Computed properties of LaYS2 (R3m)

The starting structure is a calculated one from the Alexandria database (agm005107359).

Method
The geometry is from r2SCAN (our DFT code, 500 eV cutoff) under symmetry constraints. Values from PBEsol (our DFT code) follow a separate relaxation.

Computing times, on virtual CPUs of a shared AMD EPYC server
Method | k-points | One run
r2SCAN (our DFT code) | 11×11×11 | 81 s on 1 CPU
PBEsol (our DFT code) | 11×11×11 | 39 s on 1 CPU
rSCAN (GPAW) | 11×11×11 | not given
HSE06 (our DFT code) | 9×9×9 | 50 s on 6 CPUs
One run is the wall time to compute the 4-atom cell from scratch, at fixed geometry with those k-points, plus any analysis of its bands, orbitals and charges, which differs between methods.

The formation energy's elemental references include the S8 molecule. The plasma energy is the unscreened one, from the bands' slopes on the Fermi surface, which was sampled on a fine grid of its own, and not on the k-mesh. It is not the plasmon's energy, which is shifted by transitions between bands. Among metals that have been measured, Drude fits to optical data mostly come within 10% of such values for simple and noble metals. They are up to about 40% lower for transition metals and their compounds, and lower still for strongly correlated ones. The mean over directions is a root mean square. The resistivity is only the part that phonons cause in a perfect, ordered crystal, by the Boltzmann equation with harmonic phonons and no thermal expansion. In tests, half of 74 compounds measured 1.1 to 2 times r2SCAN's value, or 1.2 to 2.1 times PBEsol's, in part from their defects. A quarter measured more, carbides often several times as much, and a few about a third less than was computed. The mean over directions is the inverse of the mean conductivity, and is near a polycrystal's value.

Structure
data_LaYS2
_symmetry_space_group_name_H-M 'R3m'
_symmetry_Int_Tables_number 160
_cell_length_a 3.955
_cell_length_b 3.955
_cell_length_c 20.978
_cell_angle_alpha 90
_cell_angle_beta 90
_cell_angle_gamma 120
loop_
_atom_site_label
_atom_site_fract_x
_atom_site_fract_y
_atom_site_fract_z
S1 0 0 0.5806
S2 0 0 0.7632
Y1 0 0 0.1773
La1 0 0 0.0001

Properties
Property | r2SCAN | PBEsol
Formation energy (eV/atom) | −2.326 | −2.142
Volume per atom (Å³) | 23.68 | 22.65
Resistivity from phonons at 300 K (mean over directions), in μΩ cm | 33.8 | 23.1
Drude plasma energy (mean over directions), in eV | 2.26 | 2.63

It has no band gap in r2SCAN, and the states at the Fermi level are mainly La d and Y d. It has none in HSE06 either.

Stability
At 0 K, r2SCAN finds no imaginary vibration in a supercell of 256 atoms.